Monoclinic Ge8S2Se3Te3 from first principles

The starting structure is that of GeSe (Pnma), with 3/8 of the Se replaced by Te and 1/4 of the Se replaced by S in one ordered arrangement.

Structure relaxed by rVV10 in our DFT code.

Computing times, on virtual CPUs of a shared Intel Xeon (Granite Rapids) server
Method | k-points | One run
rVV10 (our DFT code) | 3×6×2 | 2.9 min on 2 CPUs
r2SCAN (GPAW) | 3×6×2 | not given
One run is the wall time to compute the 16-atom cell from scratch, at fixed geometry with those k-points, plus any analysis of its bands, orbitals and charges, which differs between methods.

The formation energy's elemental references include the S8 molecule. The geometry comes from the rVV10 functional, which tends to make lattice constants too large, by up to about 3%.

Property | rVV10
Formation energy (eV/atom) | −0.213

The polar vibrations of monochalcogenides of Ge, Sn or Pb are sensitive to the pseudopotential, the basis and, with a narrow gap or none, the k-mesh. Under one functional, two programs can differ on them by tens of cm⁻¹, and even on whether the cell is stable, so a difference between methods needn't come from the functional. At 0 K, rVV10 finds no imaginary vibration at the zone centre.

The crystal is monoclinic (Pm). Its primitive cell in POSCAR format:
Ge8S2Se3Te3
1.0
8.9834 0 -0.0449
0 4.0395 0
-0.0526 0 11.6631
S Ge Se Te
2 8 3 3
Direct
0.2513 0 0.1534
0.7442 0.5 0.8501
0.0767 0.5 0.1357
0.4299 0 0.8803
0.3133 0 0.3601
0.2038 0.5 0.6469
0.5408 0.5 0.1235
0.9179 0 0.8714
0.8227 0 0.3665
0.7053 0.5 0.6435
0.2364 0.5 0.8688
0.5069 0.5 0.344
0.0148 0.5 0.3539
0.9895 0 0.6331
0.7581 0 0.128
0.4886 0 0.6408